Relaxed structures: SnGe6Se3Te4

One point defect at a time was put into SnGe6Se3Te4: Ge vacancy (site 4 of 6); Te vacancy (site 1 of 4). The perfect cell has 42 atoms. Its lattice was held, and the atoms relaxed.

SnGe6Se3Te4 (Cm), relaxed in r2SCAN+rVV10:
{"group": "Cm", "cell": {"a": 7.111, "b": 4.105, "c": 24.996, "beta": 95.44}, "sites": [["Ge", "2a", 0.0032, 0, 0.008], ["Ge", "2a", 0.0681, 0.5, 0.7099], ["Ge", "2a", 0.1409, 0, 0.4308], ["Ge", "2a", 0.2183, 0.5, 0.1537], ["Ge", "2a", 0.3524, 0.5, 0.5631], ["Ge", "2a", 0.4322, 0, 0.2997], ["Se", "2a", 0.2853, 0.5, 0.3504], ["Se", "2a", 0.4202, 0.5, 0.7609], ["Se", "2a", 0.4942, 0, 0.4818], ["Sn", "2a", 0.284, 0, 0.851], ["Te", "2a", 0.0732, 0, 0.214], ["Te", "2a", 0.1418, 0.5, 0.922], ["Te", "2a", 0.2076, 0, 0.6237], ["Te", "2a", 0.3576, 0, 0.0681]]}

A neutral Ge vacancy (site 4 of 6) in SnGe6Se3Te4 (Cm), 42-atom cell, relaxed in r2SCAN+rVV10:
41
Lattice="0 7.1109 0 6.1582 3.5554 0 -2.0527 -1.1851 -24.8836" pbc="T T T"
Te -0.009 4.735 -22.811
Te 4.117 4.759 -22.788
Te 2.074 8.297 -22.788
Sn 2.053 3.564 -21.042
Sn 0.007 7.107 -21.042
Sn 4.118 7.118 -20.934
Se -0.078 2.407 -19.006
Se 2.145 5.979 -19.003
Se 4.098 9.395 -19.006
Ge -0.162 4.647 -17.564
Ge 4.104 4.931 -17.559
Ge 2.217 8.199 -17.559
Te 4.106 7.111 -15.716
Te 2.048 3.557 -15.549
Te -0.001 7.106 -15.549
Ge 0.14 2.271 -13.9
Ge 4.089 2.541 -13.9
Ge 1.911 5.844 -13.905
Se 1.886 1.274 -12.179
Se 4.099 4.552 -12.179
Se 0.168 4.838 -12.176
Ge 2.034 3.554 -10.858
Ge -0.011 7.095 -10.858
Se 0.025 2.37 -8.821
Se 4.118 2.392 -8.821
Se 2.025 5.91 -8.818
Ge 2.015 1.196 -7.577
Ge 4.095 4.703 -7.577
Ge 0.019 4.752 -7.574
Te 0.003 0.01 -5.345
Te 2.063 3.553 -5.345
Te 4.107 7.112 -5.326
Ge 2.058 5.929 -3.851
Ge -0.011 2.373 -3.846
Ge 4.102 9.47 -3.846
Te 0 4.741 -1.6
Te 4.112 4.751 -1.627
Te 2.065 8.297 -1.627
Ge 0.005 0.011 -0.104
Ge 2.065 3.554 -0.104
Ge 4.089 7.101 -0.094

A neutral Te vacancy (site 1 of 4) in SnGe6Se3Te4 (Cm), 42-atom cell, relaxed in r2SCAN+rVV10:
41
Lattice="0 7.1109 0 6.1582 3.5554 0 -2.0527 -1.1851 -24.8836" pbc="T T T"
Te 2.101 1.228 -22.974
Te 0.042 4.765 -22.957
Te 4.167 4.76 -22.974
Sn 0.046 0.032 -21.169
Sn 2.103 3.58 -21.169
Sn 4.155 7.139 -21.178
Se 0.004 2.379 -18.957
Se 4.115 9.48 -18.957
Se 2.066 5.933 -18.939
Ge 0.025 4.755 -17.652
Ge 4.122 4.751 -17.661
Ge 2.07 8.305 -17.661
Te -0.01 -0.006 -15.53
Te 2.043 3.55 -15.53
Te 4.092 7.103 -15.527
Ge -0.003 2.385 -13.994
Ge 2.042 5.92 -14.013
Ge 4.116 9.471 -13.994
Se -0.08 4.694 -12.019
Se 4.08 4.753 -11.996
Se 2.051 8.268 -11.996
Ge 4.103 7.11 -10.759
Ge -0.039 0.018 -10.677
Ge 2.049 3.512 -10.677
Se 0.034 2.207 -8.721
Se 3.981 2.481 -8.721
Se 1.95 5.866 -8.709
Ge 1.956 1.162 -7.467
Ge 4.037 4.669 -7.467
Ge 0.142 4.822 -7.184
Te -0.094 -0.053 -5.267
Te 1.96 3.501 -5.267
Ge 5.786 6.495 -3.93
Ge 4.412 8.874 -3.93
Ge 1.888 5.831 -3.825
Te 0.082 4.788 -1.766
Te 4.182 4.786 -1.722
Te 2.13 8.339 -1.722
Ge 0.075 0.172 -0.186
Ge 2.239 3.535 -0.186
Ge 4.048 7.078 -0.195

A neutral Te vacancy (site 1 of 4) in SnGe6Se3Te4 (Cm), 42-atom cell, relaxed in rVV10:
41
Lattice="0 7.2815 0 6.306 3.6407 0 -2.102 -1.2136 -25.5046" pbc="T T T"
Te 2.156 1.262 -23.536
Te 0.051 4.884 -23.52
Te 4.273 4.877 -23.536
Sn 0.053 0.033 -21.717
Sn 2.157 3.67 -21.717
Sn 4.254 7.31 -21.734
Se 0.022 2.441 -19.453
Se 4.227 9.721 -19.453
Se 2.127 6.082 -19.444
Ge 0.028 4.871 -18.144
Ge 4.228 4.87 -18.143
Ge 2.127 8.508 -18.143
Te -0.001 -0.002 -15.901
Te 2.1 3.64 -15.901
Te 4.201 7.28 -15.9
Ge 0 2.43 -14.353
Ge 2.101 6.068 -14.352
Ge 4.207 9.707 -14.353
Se -0.042 4.83 -12.276
Se 4.179 4.86 -12.274
Se 2.095 8.47 -12.274
Ge -0.028 -0.006 -10.953
Ge 2.082 3.619 -10.953
Ge 4.189 7.273 -10.984
Se -0.002 2.35 -8.872
Se 4.136 2.464 -8.872
Se 2.031 6.027 -8.889
Ge 1.98 1.216 -7.596
Ge 4.145 4.748 -7.596
Ge 0.088 4.905 -7.463
Te -0.103 -0.025 -5.327
Te 2.029 3.564 -5.327
Ge 5.881 6.505 -4.073
Ge 4.37 9.122 -4.073
Ge 2.028 6.025 -3.932
Te 2.181 1.261 -1.769
Te 0.074 4.897 -1.832
Te 4.285 4.899 -1.769
Ge 0.065 0.105 -0.227
Ge 2.226 3.645 -0.227
Ge 4.187 7.272 -0.224
